Relaxed structures: ZrRh3

Biaxial strain was applied to ZrRh3 in the (111) plane. Positive strain is tensile. The atoms and the rest of the lattice relaxed, so that the only stress is the imposed one.

ZrRh3 (Pm-3m), relaxed in r2SCAN-L (VASP):
{"group": "Pm-3m", "cell": {"a": 3.954}, "sites": [["Rh", "3c", 0, 0.5, 0.5], ["Zr", "1a", 0, 0, 0]]}

ZrRh3 (Pm-3m), relaxed in SCAN (VASP):
{"group": "Pm-3m", "cell": {"a": 3.912}, "sites": [["Rh", "3c", 0, 0.5, 0.5], ["Zr", "1a", 0, 0, 0]]}

ZrRh3 (Pm-3m), relaxed in HSE03 (our DFT code):
{"group": "Pm-3m", "cell": {"a": 3.915}, "sites": [["Rh", "3c", 0, 0.5, 0.5], ["Zr", "1a", 0, 0, 0]]}

ZrRh3 (Pm-3m), +1.2% biaxial strain in the (111) plane, relaxed in r2SCAN (our DFT code):
{"group": "R-3m", "cell": {"a": 5.623, "c": 6.757}, "sites": [["Rh", "9e", 0, 0.5, 0], ["Zr", "3a", 0, 0, 0]]}

ZrRh3 (Pm-3m), +1.2% biaxial strain in the (111) plane, relaxed in PBEsol (our DFT code):
{"group": "R-3m", "cell": {"a": 5.588, "c": 6.716}, "sites": [["Rh", "9e", 0, 0.5, 0], ["Zr", "3a", 0, 0, 0]]}

ZrRh3 (Pm-3m), +1.2% biaxial strain in the (111) plane, relaxed in r2SCAN-L (VASP):
{"group": "R-3m", "cell": {"a": 5.659, "c": 6.801}, "sites": [["Rh", "9e", 0, 0.5, 0], ["Zr", "3a", 0, 0, 0]]}

ZrRh3 (Pm-3m), +1.2% biaxial strain in the (111) plane, relaxed in SCAN (VASP):
{"group": "R-3m", "cell": {"a": 5.599, "c": 6.73}, "sites": [["Rh", "9e", 0, 0.5, 0], ["Zr", "3a", 0, 0, 0]]}

ZrRh3 (Pm-3m), +1.2% biaxial strain in the (111) plane, relaxed in HSE06 (our DFT code):
{"group": "R-3m", "cell": {"a": 5.599, "c": 6.728}, "sites": [["Rh", "9e", 0, 0.5, 0], ["Zr", "3a", 0, 0, 0]]}

ZrRh3 (Pm-3m), +1.2% biaxial strain in the (111) plane, relaxed in HSE03 (our DFT code):
{"group": "R-3m", "cell": {"a": 5.603, "c": 6.732}, "sites": [["Rh", "9e", 0, 0.5, 0], ["Zr", "3a", 0, 0, 0]]}

ZrRh3 (Pm-3m), +2.4% biaxial strain in the (111) plane, relaxed in r2SCAN (our DFT code):
{"group": "R-3m", "cell": {"a": 5.69, "c": 6.71}, "sites": [["Rh", "9e", 0, 0.5, 0], ["Zr", "3a", 0, 0, 0]]}

ZrRh3 (Pm-3m), +2.4% biaxial strain in the (111) plane, relaxed in PBEsol (our DFT code):
{"group": "R-3m", "cell": {"a": 5.654, "c": 6.67}, "sites": [["Rh", "9e", 0, 0.5, 0], ["Zr", "3a", 0, 0, 0]]}

ZrRh3 (Pm-3m), +2.4% biaxial strain in the (111) plane, relaxed in r2SCAN-L (VASP):
{"group": "R-3m", "cell": {"a": 5.727, "c": 6.752}, "sites": [["Rh", "9e", 0, 0.5, 0], ["Zr", "3a", 0, 0, 0]]}

ZrRh3 (Pm-3m), +2.4% biaxial strain in the (111) plane, relaxed in SCAN (VASP):
{"group": "R-3m", "cell": {"a": 5.665, "c": 6.683}, "sites": [["Rh", "9e", 0, 0.5, 0], ["Zr", "3a", 0, 0, 0]]}

ZrRh3 (Pm-3m), +2.4% biaxial strain in the (111) plane, relaxed in HSE06 (our DFT code):
{"group": "R-3m", "cell": {"a": 5.665, "c": 6.68}, "sites": [["Rh", "9e", 0, 0.5, 0], ["Zr", "3a", 0, 0, 0]]}

ZrRh3 (Pm-3m), +2.4% biaxial strain in the (111) plane, relaxed in HSE03 (our DFT code):
{"group": "R-3m", "cell": {"a": 5.669, "c": 6.684}, "sites": [["Rh", "9e", 0, 0.5, 0], ["Zr", "3a", 0, 0, 0]]}

ZrRh3 (Pm-3m), +3.6% biaxial strain in the (111) plane, relaxed in r2SCAN (our DFT code):
{"group": "R-3m", "cell": {"a": 5.757, "c": 6.661}, "sites": [["Rh", "9e", 0, 0.5, 0], ["Zr", "3a", 0, 0, 0]]}

ZrRh3 (Pm-3m), +3.6% biaxial strain in the (111) plane, relaxed in PBEsol (our DFT code):
{"group": "R-3m", "cell": {"a": 5.72, "c": 6.622}, "sites": [["Rh", "9e", 0, 0.5, 0], ["Zr", "3a", 0, 0, 0]]}

ZrRh3 (Pm-3m), +3.6% biaxial strain in the (111) plane, relaxed in LDA (VASP):
{"group": "R-3m", "cell": {"a": 5.685, "c": 6.576}, "sites": [["Rh", "9e", 0, 0.5, 0], ["Zr", "3a", 0, 0, 0]]}

ZrRh3 (Pm-3m), +3.6% biaxial strain in the (111) plane, relaxed in r2SCAN-L (VASP):
{"group": "R-3m", "cell": {"a": 5.794, "c": 6.703}, "sites": [["Rh", "9e", 0, 0.5, 0], ["Zr", "3a", 0, 0, 0]]}

ZrRh3 (Pm-3m), +3.6% biaxial strain in the (111) plane, relaxed in SCAN (VASP):
{"group": "R-3m", "cell": {"a": 5.731, "c": 6.636}, "sites": [["Rh", "9e", 0, 0.5, 0], ["Zr", "3a", 0, 0, 0]]}

ZrRh3 (Pm-3m), +3.6% biaxial strain in the (111) plane, relaxed in HSE06 (our DFT code):
{"group": "R-3m", "cell": {"a": 5.731, "c": 6.632}, "sites": [["Rh", "9e", 0, 0.5, 0], ["Zr", "3a", 0, 0, 0]]}

ZrRh3 (Pm-3m), +3.6% biaxial strain in the (111) plane, relaxed in HSE03 (our DFT code):
{"group": "R-3m", "cell": {"a": 5.736, "c": 6.635}, "sites": [["Rh", "9e", 0, 0.5, 0], ["Zr", "3a", 0, 0, 0]]}

ZrRh3 (Pm-3m), +3.6% biaxial strain in the (111) plane, other dimensions held, relaxed in r2SCAN (our DFT code):
{"group": "R-3m", "cell": {"a": 5.757, "c": 6.805}, "sites": [["Rh", "9e", 0, 0.5, 0], ["Zr", "3a", 0, 0, 0]]}

ZrRh3 (Pm-3m), +3.6% biaxial strain in the (111) plane, other dimensions held, relaxed in PBEsol (our DFT code):
{"group": "R-3m", "cell": {"a": 5.72, "c": 6.762}, "sites": [["Rh", "9e", 0, 0.5, 0], ["Zr", "3a", 0, 0, 0]]}

ZrRh3 (Pm-3m), +3.6% biaxial strain in the (111) plane, other dimensions held, relaxed in r2SCAN-L (VASP):
{"group": "R-3m", "cell": {"a": 5.794, "c": 6.849}, "sites": [["Rh", "9e", 0, 0.5, 0], ["Zr", "3a", 0, 0, 0]]}

ZrRh3 (Pm-3m), +3.6% biaxial strain in the (111) plane, other dimensions held, relaxed in SCAN (VASP):
{"group": "R-3m", "cell": {"a": 5.731, "c": 6.776}, "sites": [["Rh", "9e", 0, 0.5, 0], ["Zr", "3a", 0, 0, 0]]}

ZrRh3 (Pm-3m), +3.6% biaxial strain in the (111) plane, other dimensions held, relaxed in HSE06 (our DFT code):
{"group": "R-3m", "cell": {"a": 5.731, "c": 6.775}, "sites": [["Rh", "9e", 0, 0.5, 0], ["Zr", "3a", 0, 0, 0]]}

ZrRh3 (Pm-3m), +3.6% biaxial strain in the (111) plane, other dimensions held, relaxed in HSE03 (our DFT code):
{"group": "R-3m", "cell": {"a": 5.736, "c": 6.781}, "sites": [["Rh", "9e", 0, 0.5, 0], ["Zr", "3a", 0, 0, 0]]}
